Relaxed structures: Sn

Biaxial strain was applied to pure Sn in the (001) plane. Positive strain is tensile. The atoms and the rest of the lattice relaxed, so that the only stress is the imposed one.

Sn (Cmcm), relaxed in r2SCAN:
{"group": "Cmcm", "cell": {"a": 4.641, "b": 12.906, "c": 15.278}, "sites": [["Sn", "8f", 0, 0.029, 0.0908], ["Sn", "8f", 0, 0.2438, 0.0549], ["Sn", "8f", 0, 0.4295, 0.1573]]}

Sn (Cmcm), relaxed in r2SCAN+D3(BJ):
{"group": "Cmcm", "cell": {"a": 4.617, "b": 12.859, "c": 15.189}, "sites": [["Sn", "8f", 0, 0.0292, 0.0911], ["Sn", "8f", 0, 0.2438, 0.0552], ["Sn", "8f", 0, 0.4294, 0.1574]]}

Sn (Cmcm), -3% biaxial strain in the (001) plane, relaxed in r2SCAN:
{"group": "Cmcm", "cell": {"a": 4.502, "b": 12.519, "c": 15.608}, "sites": [["Sn", "8f", 0, 0.0279, 0.0894], ["Sn", "8f", 0, 0.2447, 0.055], ["Sn", "8f", 0, 0.4283, 0.1597]]}

Sn (Cmcm), -3% biaxial strain in the (001) plane, relaxed in PBEsol:
{"group": "Cmcm", "cell": {"a": 4.483, "b": 12.453, "c": 15.616}, "sites": [["Sn", "8f", 0, 0.0279, 0.089], ["Sn", "8f", 0, 0.2454, 0.0551], ["Sn", "8f", 0, 0.4286, 0.16]]}

Sn (Cmcm), -3% biaxial strain in the (001) plane, relaxed in r2SCAN+D3(BJ):
{"group": "Cmcm", "cell": {"a": 4.479, "b": 12.473, "c": 15.523}, "sites": [["Sn", "8f", 0, 0.0281, 0.0896], ["Sn", "8f", 0, 0.2448, 0.0553], ["Sn", "8f", 0, 0.4282, 0.1598]]}

Sn (Cmcm), -3% biaxial strain in the (001) plane, relaxed in HSE06:
{"group": "Cmcm", "cell": {"a": 4.496, "b": 12.472, "c": 15.577}, "sites": [["Sn", "8f", 0, 0.0277, 0.5893], ["Sn", "8f", 0, 0.2447, 0.5548], ["Sn", "8f", 0, 0.4283, 0.6596]]}

Sn (Cmcm), -1.5% biaxial strain in the (001) plane, relaxed in r2SCAN:
{"group": "Cmcm", "cell": {"a": 4.571, "b": 12.712, "c": 15.429}, "sites": [["Sn", "8f", 0, 0.0285, 0.5902], ["Sn", "8f", 0, 0.2442, 0.555], ["Sn", "8f", 0, 0.4289, 0.6584]]}

Sn (Cmcm), -1.5% biaxial strain in the (001) plane, relaxed in PBEsol:
{"group": "Cmcm", "cell": {"a": 4.552, "b": 12.645, "c": 15.42}, "sites": [["Sn", "8f", 0, 0.0285, 0.0899], ["Sn", "8f", 0, 0.2447, 0.055], ["Sn", "8f", 0, 0.4291, 0.1587]]}

Sn (Cmcm), -1.5% biaxial strain in the (001) plane, relaxed in r2SCAN+D3(BJ):
{"group": "Cmcm", "cell": {"a": 4.548, "b": 12.666, "c": 15.343}, "sites": [["Sn", "8f", 0, 0.0287, 0.5904], ["Sn", "8f", 0, 0.2442, 0.5552], ["Sn", "8f", 0, 0.4288, 0.6585]]}

Sn (Cmcm), -1.5% biaxial strain in the (001) plane, relaxed in HSE06:
{"group": "Cmcm", "cell": {"a": 4.565, "b": 12.665, "c": 15.412}, "sites": [["Sn", "8f", 0, 0.0282, 0.0901], ["Sn", "8f", 0, 0.2442, 0.0547], ["Sn", "8f", 0, 0.4288, 0.1584]]}

Sn (Cmcm), +1.5% biaxial strain in the (001) plane, relaxed in r2SCAN:
{"group": "Cmcm", "cell": {"a": 4.711, "b": 13.099, "c": 15.141}, "sites": [["Sn", "8f", 0, 0.0294, 0.5915], ["Sn", "8f", 0, 0.2435, 0.5548], ["Sn", "8f", 0, 0.43, 0.6562]]}

Sn (Cmcm), +1.5% biaxial strain in the (001) plane, relaxed in PBEsol:
{"group": "Cmcm", "cell": {"a": 4.691, "b": 13.03, "c": 15.068}, "sites": [["Sn", "8f", 0, 0.0297, 0.5915], ["Sn", "8f", 0, 0.2439, 0.5549], ["Sn", "8f", 0, 0.4303, 0.6562]]}

Sn (Cmcm), +1.5% biaxial strain in the (001) plane, relaxed in r2SCAN+D3(BJ):
{"group": "Cmcm", "cell": {"a": 4.686, "b": 13.052, "c": 15.049}, "sites": [["Sn", "8f", 0, 0.0296, 0.0918], ["Sn", "8f", 0, 0.2435, 0.0551], ["Sn", "8f", 0, 0.43, 0.1563]]}

Sn (Cmcm), +1.5% biaxial strain in the (001) plane, relaxed in HSE06:
{"group": "Cmcm", "cell": {"a": 4.704, "b": 13.051, "c": 15.132}, "sites": [["Sn", "8f", 0, 0.0291, 0.5913], ["Sn", "8f", 0, 0.2435, 0.5545], ["Sn", "8f", 0, 0.4299, 0.6562]]}

Sn (Cmcm), +3% biaxial strain in the (001) plane, relaxed in r2SCAN:
{"group": "Cmcm", "cell": {"a": 4.78, "b": 13.293, "c": 15.009}, "sites": [["Sn", "8f", 0, 0.0298, 0.5921], ["Sn", "8f", 0, 0.2434, 0.5547], ["Sn", "8f", 0, 0.4307, 0.6552]]}

Sn (Cmcm), +3% biaxial strain in the (001) plane, relaxed in PBEsol:
{"group": "Cmcm", "cell": {"a": 4.76, "b": 13.223, "c": 14.908}, "sites": [["Sn", "8f", 0, 0.0302, 0.0923], ["Sn", "8f", 0, 0.2438, 0.0548], ["Sn", "8f", 0, 0.4311, 0.1549]]}

Sn (Cmcm), +3% biaxial strain in the (001) plane, relaxed in r2SCAN+D3(BJ):
{"group": "Cmcm", "cell": {"a": 4.756, "b": 13.245, "c": 14.915}, "sites": [["Sn", "8f", 0, 0.0301, 0.0924], ["Sn", "8f", 0, 0.2434, 0.055], ["Sn", "8f", 0, 0.4306, 0.1552]]}

Sn (Cmcm), +3% biaxial strain in the (001) plane, relaxed in HSE06:
{"group": "Cmcm", "cell": {"a": 4.774, "b": 13.244, "c": 15.009}, "sites": [["Sn", "8f", 0, 0.0295, 0.5919], ["Sn", "8f", 0, 0.2433, 0.5544], ["Sn", "8f", 0, 0.4304, 0.6552]]}

Sn (Cmcm), +3% biaxial strain in the (001) plane, other dimensions held, relaxed in r2SCAN:
{"group": "Cmcm", "cell": {"a": 4.78, "b": 13.293, "c": 15.279}, "sites": [["Sn", "8f", 0, 0.0292, 0.5911], ["Sn", "8f", 0, 0.2434, 0.5543], ["Sn", "8f", 0, 0.4303, 0.6558]]}

Sn (Cmcm), +3% biaxial strain in the (001) plane, other dimensions held, relaxed in PBEsol:
{"group": "Cmcm", "cell": {"a": 4.76, "b": 13.223, "c": 15.237}, "sites": [["Sn", "8f", 0, 0.0294, 0.091], ["Sn", "8f", 0, 0.2437, 0.0543], ["Sn", "8f", 0, 0.4305, 0.1558]]}

Sn (Cmcm), +3% biaxial strain in the (001) plane, other dimensions held, relaxed in r2SCAN+D3(BJ):
{"group": "Cmcm", "cell": {"a": 4.756, "b": 13.245, "c": 15.191}, "sites": [["Sn", "8f", 0, 0.0294, 0.0914], ["Sn", "8f", 0, 0.2434, 0.0546], ["Sn", "8f", 0, 0.4302, 0.1559]]}

Sn (Cmcm), +3% biaxial strain in the (001) plane, other dimensions held, relaxed in HSE06:
{"group": "Cmcm", "cell": {"a": 4.774, "b": 13.244, "c": 15.265}, "sites": [["Sn", "8f", 0, 0.0289, 0.591], ["Sn", "8f", 0, 0.2433, 0.554], ["Sn", "8f", 0, 0.43, 0.6558]]}
